Relaxed structures: In3Al2NP4

One point defect at a time was put into In3Al2NP4: P vacancy (next to 2 Al and 2 In); In vacancy (next to 4 P); In interstitial. The perfect cell has 30 atoms. Its lattice was held, and the atoms relaxed.

In3Al2NP4 (Cm), relaxed in r2SCAN:
{"group": "Cm", "cell": {"a": 6.722, "b": 19.564, "c": 3.932, "beta": 125.79}, "sites": [["Al", "4b", 0.4815, 0.4196, 0.9814], ["In", "2a", 0.0616, 0.5, 0.0616], ["In", "4b", 0.4803, 0.2006, 0.9804], ["N", "2a", 0.2886, 0.5, 0.7886], ["P", "4b", 0.2269, 0.092, 0.7268], ["P", "4b", 0.2612, 0.3142, 0.7613]]}

In3Al2NP4 (Cm), relaxed in PBEsol:
{"group": "Cm", "cell": {"a": 6.693, "b": 19.516, "c": 3.92, "beta": 125.85}, "sites": [["Al", "4b", 0.4816, 0.4196, 0.9815], ["In", "2a", 0.0626, 0.5, 0.0626], ["In", "4b", 0.4801, 0.2007, 0.9802], ["N", "2a", 0.286, 0.5, 0.786], ["P", "4b", 0.2277, 0.0919, 0.7276], ["P", "4b", 0.2613, 0.3141, 0.7614]]}

A neutral P vacancy (next to 2 Al and 2 In) in In3Al2NP4 (Cm), 30-atom cell, relaxed in r2SCAN:
29
Lattice="-3.9317 0 -5.4526 -7.8634 0 5.4526 1.9659 9.7819 2.7263" pbc="T T T"
P -3.91 7.982 -1.427
P -3.929 3.682 -1.27
N -3.918 0.033 -1.097
Al -8.234 1.554 -0.421
Al -3.705 1.637 -0.193
In -7.82 5.942 -0.017
In -3.956 5.891 0.002
In -0.019 9.722 0.305
In -3.884 9.772 0.397
P -9.9 1.781 1.237
P -1.956 1.829 1.329
P -9.87 6.147 1.408
P -1.911 6.185 1.436
P -5.885 5.986 1.578
N -5.624 9.752 1.7
In -5.832 3.415 2.416
In -9.811 3.928 2.604
Al -9.871 8.207 2.605
In -1.976 3.982 2.657
Al -5.819 8.166 2.651
Al -1.94 8.241 2.699
In -6.071 0.335 2.951
P -7.869 7.975 3.903
P -7.811 3.593 4.074
P -3.896 8.096 4.053
P -3.939 3.693 4.184
Al -7.938 1.578 5.323
In -7.848 5.828 5.259
N -6.057 9.779 7.027

A neutral P vacancy (next to 2 Al and 2 In) in In3Al2NP4 (Cm), 30-atom cell, relaxed in PBEsol:
29
Lattice="-3.9197 0 -5.4253 -7.8394 0 5.4253 1.9598 9.7579 2.7127" pbc="T T T"
In -5.841 0.003 -2.32
P -3.907 7.97 -1.416
P -3.909 3.689 -1.256
N -3.928 0.047 -1.091
Al -8.146 1.581 -0.346
Al -3.745 1.648 -0.148
In -7.802 5.921 -0.025
In -3.951 5.886 0.01
In -0.027 9.709 0.329
P -9.867 1.78 1.25
P -1.941 1.835 1.322
P -9.84 6.129 1.407
P -1.894 6.171 1.413
P -5.879 5.944 1.582
N -5.677 9.737 1.644
In -5.798 3.338 2.331
In -9.771 3.922 2.607
In -1.959 3.983 2.647
Al -5.829 8.144 2.624
Al -9.84 8.188 2.6
Al -1.941 8.22 2.676
In -6.005 0.298 2.966
P -7.851 7.962 3.902
P -7.743 3.577 4.026
P -3.898 8.067 4.02
P -3.948 3.691 4.134
In -7.81 5.8 5.218
Al -7.902 1.579 5.288
N -6.017 9.754 6.98

A neutral In vacancy (next to 4 P) in In3Al2NP4 (Cm), 30-atom cell, spin-polarized, relaxed in r2SCAN:
29
Lattice="-3.9317 0 -5.4526 -7.8634 0 5.4526 1.9659 9.7819 2.7263" pbc="T T T"
In -2.417 3.979 -2.969
In -5.909 0.076 -2.456
P -3.97 8.02 -1.517
P -4.251 3.686 -1.291
N -3.986 0.005 -1.155
N -7.853 0.059 -1.149
Al -3.994 1.593 -0.113
Al -7.873 1.589 -0.027
In -7.778 5.835 0.043
In -4.061 5.937 -0.041
In 0.027 9.712 0.481
P -1.926 1.909 1.084
P -5.923 1.847 1.321
P -1.892 6.087 1.26
P -9.775 1.756 1.445
P -9.824 6.192 1.473
P -5.88 6.032 1.638
Al -5.869 8.197 2.546
In -2.394 3.955 2.564
Al -1.998 8.17 2.565
Al -9.798 8.24 2.724
P -6.735 3.507 3.87
P -3.924 7.93 3.954
P -7.8 7.988 4.015
P -4.468 3.628 4.242
N -7.777 -0.001 4.365
In -7.685 5.698 5.136
Al -7.643 1.633 5.309
In -3.893 9.763 5.777

A neutral In vacancy (next to 4 P) in In3Al2NP4 (Cm), 30-atom cell, spin-polarized, relaxed in PBEsol:
29
Lattice="-3.9197 0 -5.4253 -7.8394 0 5.4253 1.9598 9.7579 2.7127" pbc="T T T"
In -2.453 3.978 -2.95
In -5.887 0.089 -2.433
P -3.97 7.999 -1.49
P -4.261 3.682 -1.256
N -3.992 0.021 -1.134
N -7.807 0.055 -1.139
Al -4.004 1.601 -0.066
Al -7.813 1.583 -0.003
In -4.059 5.922 -0.011
In -7.751 5.81 0.057
In 0 9.697 0.481
P -1.903 1.906 1.071
P -1.87 6.078 1.241
P -9.754 1.766 1.419
P -5.916 1.954 1.424
P -9.825 6.17 1.437
P -5.872 5.965 1.689
In -2.367 3.953 2.54
Al -5.851 8.167 2.542
Al -1.998 8.148 2.558
Al -9.786 8.217 2.701
P -6.617 3.457 3.706
P -3.912 7.889 3.955
P -7.788 7.971 3.991
P -4.398 3.609 4.209
In -7.673 5.639 5.045
Al -7.614 1.633 5.234
In -3.874 9.743 5.74
N -5.813 9.749 7.026

A neutral In interstitial in In3Al2NP4 (Cm), 30-atom cell, spin-polarized, relaxed in r2SCAN:
31
Lattice="-3.9317 0 -5.4526 -7.8634 0 5.4526 1.9659 9.7819 2.7263" pbc="T T T"
In -3.51 0 -2.913
In -6.259 0 -2.481
P -3.977 7.988 -1.594
P -3.928 3.576 -1.404
P -7.661 3.664 -1.273
N -7.802 0 -0.999
N -4.485 0 -0.964
In -3.892 5.824 -0.256
Al -7.66 1.636 -0.05
Al -4.062 1.588 -0.088
In -7.755 5.798 0.067
P -2.011 1.794 1.132
P -9.54 1.98 1.233
P -1.962 6.206 1.322
P -5.829 1.865 1.432
P -5.695 6.118 1.454
P -9.674 6.15 1.65
In -1.926 3.958 2.47
Al -2.097 8.194 2.638
Al -5.694 8.146 2.676
In -8.734 0 2.802
In -9.64 3.925 2.832
In -5.789 3.984 2.793
Al -9.638 8.255 2.825
In -5.636 0 3.166
P -7.574 7.801 3.959
P -3.863 7.917 4.158
P -7.708 3.632 4.377
N -7.408 0 4.471
Al -7.672 1.527 5.551
In -7.674 5.857 5.558

A neutral In interstitial in In3Al2NP4 (Cm), 30-atom cell, spin-polarized, relaxed in PBEsol:
31
Lattice="-3.9197 0 -5.4253 -7.8394 0 5.4253 1.9598 9.7579 2.7127" pbc="T T T"
In -3.417 0 -2.888
In -6.2 0 -2.438
P -3.966 7.975 -1.558
P -3.925 3.564 -1.387
P -7.628 3.655 -1.251
N -7.762 0 -0.981
N -4.453 0 -0.963
In -3.881 5.802 -0.252
Al -4.049 1.584 -0.07
Al -7.634 1.632 -0.029
In -7.725 5.777 0.084
P -2.007 1.783 1.155
P -9.564 1.998 1.194
P -1.965 6.194 1.325
P -5.811 1.858 1.458
P -5.668 6.103 1.462
P -9.659 6.129 1.633
In -1.921 3.956 2.46
In -8.561 0 2.594
Al -2.089 8.174 2.643
Al -5.674 8.126 2.684
In -9.63 3.917 2.817
In -5.765 3.981 2.797
Al -9.662 8.231 2.776
In -5.604 0 3.189
P -7.604 7.76 3.906
P -3.851 7.9 4.17
P -7.699 3.629 4.346
N -7.44 0 4.42
Al -7.702 1.527 5.488
In -7.67 5.841 5.529
